Monoclinic Nb3Mo2CrC2N4 from first principles

Nb3Mo2CrC2N4 was modelled from Nb3Mo2CrN6 (C2/m; itself made from MoN by substitution) by replacing 33.3% of the N by C in an ordered pattern.

Our DFT code relaxed the cell in PBEsol, with our DFT code's soft PAW datasets, plane waves to 420 eV, Gaussian smearing of 0.1 eV. A copy was also relaxed with the hybrid HSE06 (our DFT code).

Computing times, on virtual CPUs of a shared AMD EPYC server
Method | k-points | One run
PBEsol (our DFT code) | 11×11×5 | 2.1 min on 1 CPU
r2SCAN (VASP) | 11×11×5 | not given
HSE06 (our DFT code) | 10×10×5 | 1.9 min on 8 CPUs
One run is the wall time to compute the 12-atom cell from scratch, at fixed geometry with those k-points, plus any analysis of its bands, orbitals and charges, which differs between methods.

The properties listed below are for a state with no moment on Cr. The formation energy's elemental references include diamond-cubic C. HSE06 tends to make a metal's bands too wide and its moments too large, so a GGA is often nearer to measurement. The density of states is a broadened average over interpolated bands, and can be 20% or more from the value at the Fermi level itself.

The crystal is monoclinic, Cm (No. 8), with a = 12.344 Å, b = 2.875 Å, c = 7.528 Å, β = 114.8°. Its sites are C 2a (0.1415, 0, 0.027), 2a (0.1894, 0, 0.639); N 2a (0.5246, 0, 0.314), 2a (0.8099, 0, 0.362), 2a (0.4769, 0, 0.683), 2a (0.8583, 0, 0.975); Cr 2a (0.0031, 0, 0.503); Nb 2a (0.4983, 0, 0.999), 2a (0.1640, 0, 0.335), 2a (0.8362, 0, 0.664); Mo 2a (0.6656, 0, 0.831), 2a (0.3322, 0, 0.169).

Method | Formation energy (eV/atom) | Volume per atom (Å³) | Density of states within 0.4 eV of E_F (states/eV per atom)
PBEsol | −0.627 | 10.11 | 0.36
HSE06 | −0.421 | 10.12 | 0.23

It has no band gap in PBEsol, and the states at the Fermi level are mainly Nb d, Mo d and Cr d. It has none in HSE06 either.

At 0 K, the machine-learned potential PET-OMat-S finds it unstable, with imaginary vibration in a supercell of 24 atoms (down to 63i cm⁻¹). Its PBEsol energy of mixing from Nb3Mo2CrN6 and Nb3Mo2CrC6 in the C2/m structure is −29 meV/atom. That counts from a cell that was computed with no moment, though it may have one.